Crystal record: Sc2Cr5C4 (Pbam)

The starting structure is that of Sc2Os5B4 (Pbam), with Os replaced by Cr, and B replaced by C.

Method
VASP relaxed the atoms and the lattice in PBE, with PBE PAW potentials (C, Sc_sv, Cr_pv), a 520 eV cutoff, Gaussian smearing of 0.1 eV and 3×3×9 k-points along the computed cell's own vectors. The spins are collinear and spin–orbit coupling is left out, so no moment has an orbital part. An atom's moment is the part within a sphere round it, so the atoms' moments needn't add up to the cell's.

Computing times, on virtual CPUs of a shared server
Method | k-points | Work | Runs | Total CPU time
PBE (VASP) | 3×3×9 | 1 cell of 22 atoms, relaxed | 5 | 3.1 h
A total includes any relaxation, mostly from another method's geometry, and further runs for band edges, spin states, other properties or references, whose cells and meshes can differ.

The PBE formation energy is against the pure elements, each relaxed by the same method, and has no fitted corrections. In a test on known compounds, such values lay typically 0.05 eV per atom from measured enthalpies, and over 0.18 in one case of ten. It doesn't show whether the crystal is stable against other compounds.

Results
Net spin moment of the 22-atom cell: PBE gives 0.00 μB
Formation energy: PBE gives −0.018 eV/atom
Volume: PBE gives 9.91 Å³ per atom

In PBE the state given has no atom with a moment of 0.1 μB or more, and no gap or one of under 0.1 eV. Its spins started with sizes of 3 μB on Cr. The crystal was first relaxed from a start with parallel spins, and two other patterns of signs were then tried at that geometry. Both ended with much the same moments as the first. An order that wasn't tried may lie lower. The relaxation kept the symmetry of the atoms and their starting spins. Any distortions of under 0.02 Å were then averaged out.

Structure
The crystal is orthorhombic (Pbam). Its 22-atom cell in extended XYZ format, in Å:
22
Lattice="8.276 0 0 0 8.9063 0 0 0 2.9566" pbc="T T T"
C 5.429 0.792 1.478
C 2.847 8.115 1.478
C 4.345 3.657 1.478
C 3.931 5.249 1.478
C 1.291 3.661 1.478
C 6.985 5.245 1.478
C 0.207 0.796 1.478
C 8.069 8.11 1.478
Sc 6.811 2.795 1.478
Sc 1.465 6.112 1.478
Sc 2.673 1.659 1.478
Sc 5.603 7.248 1.478
Cr 6.972 0.367 0
Cr 1.304 8.539 0
Cr 2.834 4.086 0
Cr 5.442 4.82 0
Cr 4.814 2.212 0
Cr 3.462 6.695 0
Cr 0.676 2.242 0
Cr 7.6 6.665 0
Cr 4.138 0 0
Cr 0 4.453 0

Spin moments in μB, in the same order of atoms:
PBE: 0.00 0.00 0.00 0.00 0.00 0.00 0.00 0.00 0.00 0.00 0.00 0.00 0.00 0.00 0.00 0.00 0.00 0.00 0.00 0.00 0.00 0.00